Relaxed structures: Mo3WN4

In Mo3WN4, a fraction x of the Mo atoms was replaced by Ta. Every composition used one cell of 8 atoms with 3 of these sites, and the atoms and the lattice relaxed.

Mo3WN4 (P-6m2), relaxed in rMS-RPBEl (VASP):
{"group": "P-6m2", "cell": {"a": 5.722, "c": 2.865}, "sites": [["Mo", "3j", 0.1626, 0.3253, 0], ["N", "1b", 0, 0, 0.5], ["N", "3k", 0.5019, 0.0038, 0.5], ["W", "1e", "2/3", "1/3", 0]]}

TaMo2WN4 (Amm2), relaxed in rMS-RPBEl (VASP):
{"group": "Amm2", "cell": {"a": 2.871, "b": 5.762, "c": 9.987}, "sites": [["Mo", "4d", 0, 0.2453, 0.2532], ["N", "2b", 0.5, 0, 0.3356], ["N", "2b", 0.5, 0, 0.8334], ["N", "4e", 0.5, 0.2475, 0.5812], ["Ta", "2a", 0, 0, 0.999], ["W", "2a", 0, 0, 0.4966]]}

TaMo2WN4 (Amm2), relaxed in HSE06 (our DFT code):
{"group": "Amm2", "cell": {"a": 2.849, "b": 5.726, "c": 9.926}, "sites": [["Mo", "4d", 0, 0.2427, 0.2534], ["N", "2b", 0.5, 0, 0.3365], ["N", "2b", 0.5, 0, 0.8323], ["N", "4e", 0.5, 0.247, 0.5814], ["Ta", "2a", 0, 0, 0.9988], ["W", "2a", 0, 0, 0.4961]]}

Ta2MoWN4 (Amm2), relaxed in PBEsol (our DFT code):
{"group": "Amm2", "cell": {"a": 2.854, "b": 5.778, "c": 9.997}, "sites": [["Mo", "2a", 0, 0, 0.9996], ["N", "2b", 0.5, 0, 0.1684], ["N", "2b", 0.5, 0, 0.666], ["N", "4e", 0.5, 0.2459, 0.4168], ["Ta", "4d", 0, 0.2489, 0.2506], ["W", "2a", 0, 0, 0.4978]]}

Ta2MoWN4 (Amm2), relaxed in rMS-RPBEl (VASP):
{"group": "Amm2", "cell": {"a": 2.875, "b": 5.807, "c": 10.049}, "sites": [["Mo", "2a", 0, 0, 0.9996], ["N", "2b", 0.5, 0, 0.1687], ["N", "2b", 0.5, 0, 0.6663], ["N", "4e", 0.5, 0.2459, 0.4166], ["Ta", "4d", 0, 0.2488, 0.2507], ["W", "2a", 0, 0, 0.4975]]}

Ta2MoWN4 (Amm2), relaxed in HSE06 (our DFT code):
{"group": "Amm2", "cell": {"a": 2.853, "b": 5.784, "c": 9.998}, "sites": [["Mo", "2a", 0, 0, 0.9997], ["N", "2b", 0.5, 0, 0.1687], ["N", "2b", 0.5, 0, 0.6666], ["N", "4e", 0.5, 0.2455, 0.4169], ["Ta", "4d", 0, 0.249, 0.2505], ["W", "2a", 0, 0, 0.4968]]}

Ta3WN4 (P-6m2), relaxed in r2SCAN (our DFT code):
{"group": "P-6m2", "cell": {"a": 5.841, "c": 2.872}, "sites": [["N", "1b", 0, 0, 0.5], ["N", "3k", 0.501, 0.0021, 0.5], ["Ta", "3j", 0.1667, 0.3335, 0], ["W", "1e", "2/3", "1/3", 0]]}

Ta3WN4 (P-6m2), relaxed in PBEsol (our DFT code):
{"group": "P-6m2", "cell": {"a": 5.817, "c": 2.858}, "sites": [["N", "1b", 0, 0, 0.5], ["N", "3k", 0.0025, 0.5012, 0.5], ["Ta", "3j", 0.3332, 0.1666, 0], ["W", "1c", "1/3", "2/3", 0]]}

Ta3WN4 (P-6m2), relaxed in rMS-RPBEl (VASP):
{"group": "P-6m2", "cell": {"a": 5.843, "c": 2.878}, "sites": [["N", "1b", 0, 0, 0.5], ["N", "3k", 0.0019, 0.5009, 0.5], ["Ta", "3j", 0.3333, 0.1666, 0], ["W", "1c", "1/3", "2/3", 0]]}

Ta3WN4 (P-6m2), relaxed in HSE06 (our DFT code):
{"group": "P-6m2", "cell": {"a": 5.824, "c": 2.859}, "sites": [["N", "1b", 0, 0, 0.5], ["N", "3k", 0.0027, 0.5014, 0.5], ["Ta", "3j", 0.3335, 0.1668, 0], ["W", "1c", "1/3", "2/3", 0]]}
